Relaxed structures: InGa3Al4P8

In InGa3Al4P8, one Ga atom in 6 (site 2 of 3) was replaced by Si, Zn or Pb. All runs used one cell of 32 atoms, in which the atoms and the lattice relaxed.

InGa3Al4P8 (P1), relaxed in r2SCAN:
32
Lattice="0.0001 -7.8055 -0.0001 8.5054 -1.9515 0.0016 0.4495 1.9514 10.1377" pbc="T T T"
In 0.007 -7.805 0.004
In 0.007 -3.903 0.004
P 3.978 -5.854 0.961
P 3.978 -1.951 0.961
Al 5.3 -7.805 1.292
Al 5.3 -3.902 1.292
P 0.93 -3.903 2.355
P 0.93 0 2.355
Ga 2.249 -5.854 2.585
Ga 2.249 -1.951 2.586
P 6.269 -7.805 3.479
P 6.269 -3.902 3.479
Al 7.598 -5.854 3.843
Al 7.598 -1.951 3.843
P 3.165 -5.855 4.759
P 3.165 -1.952 4.759
Al 4.486 -7.806 5.061
Al 4.486 -3.903 5.061
P 8.524 -5.854 6.036
P 8.524 -1.952 6.036
Ga 1.364 -5.854 6.308
Ga 1.364 -1.951 6.308
P 5.399 -3.903 7.244
P 5.399 0 7.244
Ga 6.709 -5.854 7.561
Ga 6.709 -1.951 7.561
P 2.349 -5.854 8.462
P 2.349 -1.951 8.462
Al 3.639 -3.903 8.838
Al 3.639 0 8.838
P 7.437 -5.854 9.79
P 7.437 -1.951 9.79

InGa3Al4P8 (P1), relaxed in PBEsol:
32
Lattice="0.0002 -7.7901 -0.0002 8.4823 -1.9477 0.002 0.4488 1.9477 10.115" pbc="T T T"
In 0.008 -7.79 0.005
In 0.008 -3.895 0.005
P 3.965 -5.842 0.96
P 3.965 -1.947 0.96
Al 5.286 -7.79 1.289
Al 5.285 -3.895 1.289
P 0.928 -3.895 2.348
P 0.928 0 2.348
Ga 2.241 -5.842 2.579
Ga 2.241 -1.947 2.579
P 6.252 -7.79 3.471
P 6.252 -3.895 3.471
Al 7.577 -5.842 3.836
Al 7.577 -1.947 3.836
P 3.153 -5.843 4.748
P 3.153 -1.948 4.748
Al 4.473 -7.791 5.051
Al 4.472 -3.896 5.051
P 8.503 -5.843 6.024
P 8.503 -1.948 6.024
Ga 1.359 -5.842 6.293
Ga 1.359 -1.947 6.294
P 5.388 -3.895 7.229
P 5.388 0 7.229
Ga 6.693 -5.843 7.543
Ga 6.693 -1.948 7.543
P 2.34 -5.843 8.442
P 2.34 -1.948 8.442
Al 3.63 -3.895 8.819
Al 3.63 0 8.819
P 7.421 -5.843 9.767
P 7.421 -1.948 9.767

InGa3Al4P8 (P1), relaxed in r2SCAN+rVV10:
32
Lattice="0.0001 -7.7872 -0.0001 8.4854 -1.9469 0.0015 0.4484 1.9469 10.1145" pbc="T T T"
In 0.009 -7.787 0.004
In 0.009 -3.894 0.004
P 3.967 -5.84 0.959
P 3.967 -1.947 0.959
Al 5.287 -7.787 1.289
Al 5.287 -3.893 1.289
P 0.928 -3.894 2.35
P 0.928 0 2.35
Ga 2.242 -5.84 2.579
Ga 2.242 -1.947 2.579
P 6.254 -7.787 3.471
P 6.254 -3.893 3.471
Al 7.58 -5.84 3.835
Al 7.58 -1.947 3.835
P 3.156 -5.841 4.748
P 3.156 -1.947 4.748
Al 4.474 -7.788 5.05
Al 4.474 -3.894 5.05
P 8.505 -5.841 6.023
P 8.505 -1.947 6.023
Ga 1.36 -5.84 6.293
Ga 1.36 -1.947 6.293
P 5.388 -3.894 7.228
P 5.388 0 7.228
Ga 6.695 -5.84 7.544
Ga 6.695 -1.947 7.544
P 2.343 -5.84 8.441
P 2.343 -1.947 8.441
Al 3.631 -3.894 8.818
Al 3.631 0 8.818
P 7.419 -5.84 9.768
P 7.419 -1.947 9.768

Si substituting for Ga (site 2 of 3) in InGa3Al4P8 (P1), 1 in 6, relaxed in r2SCAN:
32
Lattice="0.0026 -7.8629 0.01 8.4285 -1.9685 0.0075 0.4489 1.9525 10.0713" pbc="T T T"
In 8.412 -9.817 0.019
In 0.007 -3.94 0.015
P 3.886 -5.898 1.034
P 3.948 -1.969 0.963
Al 5.224 -7.875 1.328
Al 5.229 -3.923 1.324
P 0.995 0.039 2.341
P 0.999 -3.979 2.356
Si 2.19 -5.9 2.575
Ga 2.229 -1.969 2.572
P 6.243 -7.87 3.47
P 6.276 -3.94 3.458
Al 7.558 -5.921 3.832
Al 7.556 -1.956 3.824
P 3.125 -5.904 4.654
P 3.158 -1.979 4.726
Al 4.461 -3.93 5.002
Al 4.443 -0.018 4.999
P 8.46 -5.903 6.015
P 8.46 -1.983 6.007
Ga 1.336 -5.903 6.257
Ga 1.362 -1.976 6.268
P 5.336 -3.952 7.209
P 5.344 -0.003 7.187
Ga 6.638 -5.907 7.521
Ga 6.632 -1.978 7.515
P 2.329 -5.914 8.404
P 2.338 -1.975 8.416
Al 3.578 -3.945 8.799
Al 3.606 -0.01 8.788
P 7.347 -5.898 9.751
P 7.362 -1.994 9.754

Si substituting for Ga (site 2 of 3) in InGa3Al4P8 (P1), 1 in 6, relaxed in PBEsol:
32
Lattice="0.0027 -7.8485 0.0107 8.4035 -1.965 0.0089 0.449 1.948 10.0469" pbc="T T T"
In 8.384 -9.798 0.021
In 0.006 -3.934 0.015
P 3.875 -5.887 1.033
P 3.936 -1.967 0.962
Al 5.205 -7.859 1.329
Al 5.213 -3.917 1.325
P 0.995 -3.969 2.347
P 0.991 0.037 2.331
Si 2.184 -5.89 2.569
Ga 2.226 -1.965 2.568
P 6.227 -7.856 3.463
P 6.263 -3.933 3.45
Al 7.536 -5.912 3.827
Al 7.534 -1.952 3.819
P 3.116 -5.893 4.645
P 3.148 -1.977 4.716
Al 4.45 -3.925 4.989
Al 4.428 -0.018 4.987
P 8.439 -5.893 6.004
P 8.439 -1.981 5.997
Ga 1.332 -5.893 6.241
Ga 1.358 -1.973 6.253
P 5.324 -3.946 7.193
P 5.332 -0.004 7.17
Ga 6.619 -5.897 7.502
Ga 6.614 -1.975 7.496
P 2.32 -5.904 8.384
P 2.33 -1.972 8.396
Al 3.569 -3.94 8.781
Al 3.596 -0.01 8.767
P 7.326 -5.887 9.728
P 7.344 -1.992 9.731

Si substituting for Ga (site 2 of 3) in InGa3Al4P8 (P1), 1 in 6, relaxed in r2SCAN+rVV10:
32
Lattice="0.0026 -7.8459 0.0103 8.4073 -1.9642 0.0073 0.4474 1.9479 10.0481" pbc="T T T"
In 8.391 -9.796 0.019
In 0.008 -3.932 0.015
P 3.876 -5.886 1.032
P 3.937 -1.965 0.961
Al 5.209 -7.858 1.326
Al 5.215 -3.915 1.322
P 0.991 0.039 2.335
P 0.996 -3.97 2.35
Si 2.184 -5.888 2.569
Ga 2.223 -1.964 2.566
P 6.261 -3.932 3.45
P 6.227 -7.853 3.462
Al 7.538 -5.909 3.824
Al 7.536 -1.952 3.816
P 3.117 -5.891 4.645
P 3.149 -1.975 4.714
Al 4.449 -3.922 4.991
Al 4.431 -0.018 4.988
P 8.44 -5.89 6.002
P 8.44 -1.979 5.995
Ga 1.332 -5.89 6.243
Ga 1.358 -1.972 6.253
P 5.324 -3.944 7.193
P 5.332 -0.004 7.17
Ga 6.622 -5.895 7.503
Ga 6.617 -1.974 7.497
P 2.323 -5.902 8.384
P 2.331 -1.971 8.395
Al 3.569 -3.937 8.779
Al 3.597 -0.011 8.767
P 7.328 -5.885 9.728
P 7.344 -1.99 9.731

Zn substituting for Ga (site 2 of 3) in InGa3Al4P8 (P1), 1 in 6, relaxed in r2SCAN:
32
Lattice="-0.0038 -7.7753 -0.0068 8.5304 -1.9397 -0.0023 0.4492 1.9529 10.1302" pbc="T T T"
In 0.031 -3.885 0.028
In 0.045 -0.006 0.033
P 3.986 -5.829 0.947
P 3.983 -1.939 0.962
Al 5.306 -7.757 1.278
Al 5.303 -3.901 1.283
P 0.927 -3.89 2.365
P 0.931 0.013 2.371
Zn 2.269 -5.829 2.567
Ga 2.229 -1.941 2.577
P 6.277 -7.768 3.467
P 6.259 -3.881 3.476
Al 7.611 -5.815 3.816
Al 7.612 -1.947 3.818
P 3.16 -5.826 4.755
P 3.164 -1.935 4.753
Al 4.482 -7.755 5.044
Al 4.474 -3.897 5.052
P 8.546 -5.824 6.017
P 8.547 -1.931 6.019
Ga 1.375 -5.827 6.287
Ga 1.362 -1.937 6.297
P 5.416 -3.876 7.229
P 5.417 0.007 7.238
Ga 6.733 -5.823 7.539
Ga 6.737 -1.937 7.542
P 2.355 -5.819 8.451
P 2.352 -1.937 8.452
Al 3.666 -3.879 8.838
Al 3.651 0.008 8.833
P 7.464 -5.825 9.772
P 7.456 -1.923 9.773

Zn substituting for Ga (site 2 of 3) in InGa3Al4P8 (P1), 1 in 6, relaxed in PBEsol:
32
Lattice="-0.0048 -7.7587 -0.008 8.5057 -1.9345 -0.0023 0.4485 1.9503 10.1008" pbc="T T T"
In 0.03 -3.876 0.031
In 0.045 -0.006 0.036
P 3.964 -5.816 0.952
P 3.969 -1.934 0.962
Al 5.289 -7.739 1.273
Al 5.286 -3.893 1.278
P 0.933 -3.89 2.358
P 0.936 0.022 2.364
Zn 2.26 -5.816 2.558
Ga 2.216 -1.936 2.566
P 6.259 -7.749 3.456
P 6.24 -3.871 3.465
Al 7.589 -5.801 3.803
Al 7.59 -1.942 3.805
P 3.143 -5.813 4.731
P 3.152 -1.93 4.737
Al 4.467 -7.737 5.028
Al 4.458 -3.889 5.037
P 8.524 -5.809 5.998
P 8.525 -1.925 6.001
Ga 1.369 -5.814 6.267
Ga 1.357 -1.932 6.277
P 5.404 -3.866 7.209
P 5.405 0.008 7.217
Ga 6.716 -5.809 7.515
Ga 6.72 -1.932 7.518
P 2.344 -5.805 8.424
P 2.341 -1.932 8.427
Al 3.656 -3.869 8.814
Al 3.642 0.009 8.809
P 7.447 -5.809 9.742
P 7.439 -1.915 9.744

Zn substituting for Ga (site 2 of 3) in InGa3Al4P8 (P1), 1 in 6, relaxed in r2SCAN+rVV10:
32
Lattice="-0.0044 -7.7594 -0.0079 8.5082 -1.9351 -0.0034 0.4472 1.9504 10.1043" pbc="T T T"
In 0.031 -3.877 0.028
In 0.045 -0.006 0.033
P 3.972 -5.816 0.945
P 3.971 -1.935 0.96
Al 5.291 -7.741 1.273
Al 5.288 -3.893 1.278
P 0.927 -3.883 2.36
P 0.931 0.015 2.366
Zn 2.261 -5.817 2.558
Ga 2.22 -1.936 2.568
P 6.26 -7.751 3.457
P 6.242 -3.872 3.466
Al 7.59 -5.803 3.805
Al 7.592 -1.942 3.807
P 3.149 -5.813 4.74
P 3.154 -1.93 4.74
Al 4.468 -7.739 5.028
Al 4.46 -3.888 5.037
P 8.524 -5.81 6.001
P 8.525 -1.926 6.003
Ga 1.369 -5.814 6.269
Ga 1.357 -1.933 6.279
P 5.403 -3.867 7.21
P 5.404 0.008 7.219
Ga 6.716 -5.81 7.518
Ga 6.72 -1.932 7.521
P 2.347 -5.806 8.426
P 2.344 -1.932 8.429
Al 3.656 -3.869 8.814
Al 3.641 0.009 8.81
P 7.444 -5.811 9.745
P 7.437 -1.916 9.747

Pb substituting for Ga (site 2 of 3) in InGa3Al4P8 (P1), 1 in 6, relaxed in r2SCAN:
32
Lattice="0.0003 -7.8856 0.0022 8.5753 -1.9718 -0.0253 0.4203 1.9685 10.2197" pbc="T T T"
P 4.245 -5.918 0.768
P 4.021 -1.968 0.963
Al 5.409 -7.915 1.266
Al 5.395 -3.913 1.258
P 0.762 -3.71 2.354
P 0.757 -0.24 2.362
Pb 2.214 -5.921 2.541
Ga 2.292 -1.971 2.62
P 6.305 -7.886 3.504
P 6.214 -3.945 3.516
Al 7.582 -5.874 3.885
Al 7.578 -2.014 3.888
P 3.162 -1.962 4.815
P 3.223 -5.927 4.998
Al 4.474 -3.931 5.122
Al 4.522 -0.015 5.124
P 8.573 -5.915 6.069
P 8.565 -1.973 6.068
Ga 1.331 -5.922 6.411
Ga 1.345 -1.965 6.369
P 5.454 -3.941 7.259
P 5.437 -0.009 7.305
Ga 6.75 -5.919 7.609
Ga 6.737 -1.974 7.594
P 2.375 -5.913 8.548
P 2.356 -1.976 8.531
Al 3.687 -3.941 8.833
Al 3.656 -0.006 8.9
P 7.522 -5.938 9.843
P 7.475 -1.951 9.804
In 8.983 -3.915 10.152
In 0.452 1.94 10.179

Pb substituting for Ga (site 2 of 3) in InGa3Al4P8 (P1), 1 in 6, relaxed in PBEsol:
32
Lattice="0.0006 -7.8793 0.0007 8.5187 -1.9705 -0.0266 0.4163 1.9688 10.1913" pbc="T T T"
P 4.172 -5.915 0.804
P 4.007 -1.964 0.95
Al 5.371 -7.904 1.271
Al 5.351 -3.914 1.264
P 0.77 -3.675 2.342
P 0.761 -0.272 2.346
Pb 2.142 -5.917 2.527
Ga 2.326 -1.968 2.619
P 6.283 -7.878 3.49
P 6.173 -3.942 3.508
Al 7.538 -5.862 3.88
Al 7.53 -2.018 3.881
P 3.152 -1.954 4.813
P 3.189 -5.927 4.946
Al 4.437 -3.931 5.109
Al 4.504 -0.01 5.103
P 8.528 -5.906 6.052
P 8.512 -1.973 6.051
Ga 1.335 -1.96 6.348
Ga 1.318 -5.919 6.382
P 5.416 -3.945 7.247
P 5.408 0.001 7.282
Ga 6.714 -5.911 7.59
Ga 6.684 -1.973 7.563
P 2.353 -5.911 8.512
P 2.342 -1.97 8.5
Al 3.649 -3.939 8.815
Al 3.633 -0.002 8.868
P 7.475 -5.923 9.821
P 7.413 -1.958 9.774
In 8.931 -3.905 10.118
In 0.438 1.934 10.143

Pb substituting for Ga (site 2 of 3) in InGa3Al4P8 (P1), 1 in 6, relaxed in r2SCAN+rVV10:
32
Lattice="0.0008 -7.8665 0.002 8.5548 -1.9675 -0.0289 0.415 1.964 10.1904" pbc="T T T"
P 4.239 -5.904 0.765
P 4.011 -1.963 0.96
Al 5.398 -7.897 1.263
Al 5.384 -3.903 1.254
P 0.758 -3.697 2.35
P 0.753 -0.245 2.359
Pb 2.2 -5.907 2.52
Ga 2.291 -1.967 2.613
P 6.29 -7.867 3.494
P 6.195 -3.935 3.506
Al 7.562 -5.859 3.874
Al 7.557 -2.01 3.877
P 3.152 -1.957 4.804
P 3.205 -5.914 4.971
Al 4.456 -3.923 5.104
Al 4.507 -0.014 5.106
P 8.542 -1.969 6.05
P 8.551 -5.9 6.05
Ga 1.323 -5.907 6.389
Ga 1.337 -1.96 6.351
P 5.439 -3.933 7.236
P 5.422 -0.007 7.282
Ga 6.733 -5.905 7.587
Ga 6.717 -1.969 7.567
P 2.369 -5.898 8.518
P 2.347 -1.971 8.506
Al 3.676 -3.931 8.806
Al 3.645 -0.006 8.872
P 7.504 -5.924 9.814
P 7.454 -1.945 9.772
In 8.959 -3.904 10.118
In 0.452 1.936 10.148
